Relaxed structures: GeSi4C7

In GeSi4C7, every Ge atom was replaced by Sn or Pb. Each began in the structure of GeSi4C7, and the atoms and the lattice relaxed within its symmetry.

GeSi4C7 (P-6), unstable to distortion according to a learned potential, relaxed in PBE+D3(BJ) (VASP):
{"group": "P-6", "cell": {"a": 5.218, "c": 6.585}, "sites": [["C", "1b", 0, 0, 0.5], ["C", "1c", "1/3", "2/3", 0], ["C", "1d", "1/3", "2/3", 0.5], ["C", "1f", "2/3", "1/3", 0.5], ["C", "3j", 0.0588, 0.6802, 0], ["Ge", "1e", "2/3", "1/3", 0], ["Si", "1a", 0, 0, 0], ["Si", "3k", 0.002, 0.3349, 0.5]]}

PbSi4C7 (P-6), held on the lattice of GeSi4C7, relaxed in PBE+D3(BJ) (VASP):
{"group": "P-6", "cell": {"a": 5.218, "c": 6.585}, "sites": [["C", "1b", 0, 0, 0.5], ["C", "1c", "1/3", "2/3", 0], ["C", "1d", "1/3", "2/3", 0.5], ["C", "1f", "2/3", "1/3", 0.5], ["C", "3j", 0.0917, 0.7186, 0], ["Pb", "1e", "2/3", "1/3", 0], ["Si", "1a", 0, 0, 0], ["Si", "3k", 0.0032, 0.3345, 0.5]]}
